Crystal record: Y3In4Al2 (C2/m)

This crystal was modelled from Y3Zn4Al2 (C2/m) by replacing Zn by In.

How was it computed?
Structure relaxed by r2SCAN in our DFT code. Relaxed separately: PBEsol (our DFT code) and the machine-learned potential PET-OMat-S.

Computing times, on virtual CPUs of a shared AMD EPYC server
Method | k-points | One run
r2SCAN (our DFT code) | 8×8×4 | 95 s on 1 CPU
PBEsol (our DFT code) | 8×8×4 | 68 s on 1 CPU
MS0 (VASP) | 8×8×4 | not given
r2SCAN+SOC (our DFT code) | 8×8×4 | 93 s on 2 CPUs
HISS (our DFT code) | 8×8×4 | 75 s on 8 CPUs
HSE06 (our DFT code) | 8×8×4 | 79 s on 8 CPUs
PET-OMat-S | n/a | under 1 s on 1 CPU
One run is the wall time to compute the 9-atom cell from scratch, at fixed geometry with those k-points, plus any analysis of its bands, orbitals and charges, which differs between methods.

A machine-learned potential finds that this structure, once disturbed, distorts and gains at least 7 meV per atom. The density of states is a broadened average over interpolated bands, and can be 20% or more from the value at the Fermi level itself.

Where are the atoms?
The crystal is monoclinic, C2/m (No. 12), with a = 11.002 Å, b = 4.763 Å, c = 8.994 Å, β = 115.2°. Its sites are Al 4i (0.6079, 0, 0.278); In 4i (0.0654, 0, 0.393), 4i (0.7054, 0, 0.047); Y 2a (0, 0, 0), 4i (0.3336, 0, 0.333).

What does the calculation predict?
Property | r2SCAN | PBEsol | PET-OMat-S
Formation energy (eV/atom) | −0.548 | −0.492 | −0.448
Volume per atom (Å³) | 23.69 | 22.96 | 23.96
Bulk modulus (GPa) | n/a | n/a | 63
Density of states at E_F (states/eV per atom) | 0.33 | 0.38 | n/a
Highest phonon at Γ (cm⁻¹) | n/a | 287 | 260

It has no band gap in r2SCAN, and the states at the Fermi level are mainly Y d and In p. It has none in HISS or HSE06 either. With 10×10×5 k-points in place of 8×8×4, r2SCAN gives a density of states at E_F of 0.37 states/eV per atom.

What is known of its stability?
At 0 K, PBEsol finds no imaginary vibration at the zone centre, though PET-OMat-S finds it unstable, with imaginary vibration in a supercell of 36 atoms (down to 27i cm⁻¹).